Relaxed structures: WMo3S3Se5

One point defect at a time was put into WMo3S3Se5: Se-on-Mo antisite (site 1 of 3); W interstitial. The perfect cell has 36 atoms. Its lattice was held, and the atoms relaxed.

WMo3S3Se5 (P3m1), relaxed in PBE+D3(BJ) (GPAW):
{"group": "P3m1", "cell": {"a": 3.226, "c": 24.976}, "sites": [["Mo", "1b", "1/3", "2/3", 0.3788], ["Mo", "1b", "1/3", "2/3", 0.8747], ["Mo", "1c", "2/3", "1/3", 0.1314], ["S", "1b", "1/3", "2/3", 0.1925], ["S", "1b", "1/3", "2/3", 0.5559], ["S", "1c", "2/3", "1/3", 0.4399], ["Se", "1b", "1/3", "2/3", 0.0631], ["Se", "1b", "1/3", "2/3", 0.6861], ["Se", "1c", "2/3", "1/3", 0.3106], ["Se", "1c", "2/3", "1/3", 0.8069], ["Se", "1c", "2/3", "1/3", 0.9424], ["W", "1c", "2/3", "1/3", 0.6175]]}

A neutral Se-on-Mo antisite (site 1 of 3) in WMo3S3Se5 (P3m1), 36-atom cell, spin-polarized, relaxed in PBE+D3(BJ) (GPAW):
36
Lattice="0 -5.5882 0 4.8395 -2.7941 0 0 0 24.9759" pbc="T T T"
Se 1.596 -4.648 1.57
Se 4.823 -4.648 1.569
Se 3.209 -1.854 1.57
Mo 4.822 -6.51 3.273
Mo 3.209 -3.716 3.275
Mo 1.596 -0.922 3.273
S 1.597 -4.647 4.801
S 4.822 -4.648 4.803
S 3.209 -1.855 4.801
Se 4.771 -6.66 7.71
Se 1.7 -6.391 7.71
Se 3.125 -3.668 7.702
Mo 1.604 -4.592 9.484
Se 0.482 -2.142 9.498
Mo 3.165 -1.888 9.484
S 3.152 -3.683 10.991
S 4.76 -6.683 11.065
S 1.714 -6.37 11.065
S 1.614 -4.654 13.866
S 4.837 -4.656 13.863
S 3.223 -1.867 13.866
W 4.838 -6.519 15.402
W 3.225 -3.726 15.404
W 1.611 -0.931 15.402
Se 1.611 -4.657 17.118
Se 4.839 -4.657 17.118
Se 3.224 -1.862 17.118
Se 4.829 -6.515 20.14
Se 3.216 -3.72 20.14
Se 1.603 -0.926 20.14
Mo 1.603 -4.652 21.832
Mo 4.829 -4.652 21.832
Mo 3.216 -1.858 21.832
Se 4.829 -6.514 23.525
Se 3.216 -3.72 23.524
Se 1.603 -0.926 23.525

A neutral W interstitial in WMo3S3Se5 (P3m1), 36-atom cell, relaxed in PBE+D3(BJ) (GPAW) (doubtful: the cells may differ in a second way, such as a distortion that only some of them made, so their differences needn't come from the stated change):
{"group": "P31m", "cell": {"a": 5.588, "c": 24.976}, "sites": [["Mo", "1a", 0, 0, 0.1272], ["Mo", "1a", 0, 0, 0.6223], ["Mo", "2b", "1/3", "2/3", 0.1235], ["Mo", "2b", "1/3", "2/3", 0.6225], ["Mo", "3c", 0, 0.6663, 0.869], ["S", "1a", 0, 0, 0.8079], ["S", "2b", "1/3", "2/3", 0.8078], ["S", "3c", 0, 0.3265, 0.4491], ["S", "3c", 0, 0.6662, 0.5615], ["Se", "1a", 0, 0, 0.9371], ["Se", "2b", "1/3", "2/3", 0.9373], ["Se", "3c", 0, 0.3532, 0.3173], ["Se", "3c", 0, 0.6484, 0.1946], ["Se", "3c", 0, 0.6668, 0.6907], ["Se", "3c", 0, 0.6729, 0.057], ["W", "1a", 0, 0, 0.2559], ["W", "1a", 0, 0, 0.385], ["W", "2b", "1/3", "2/3", 0.3894]]}
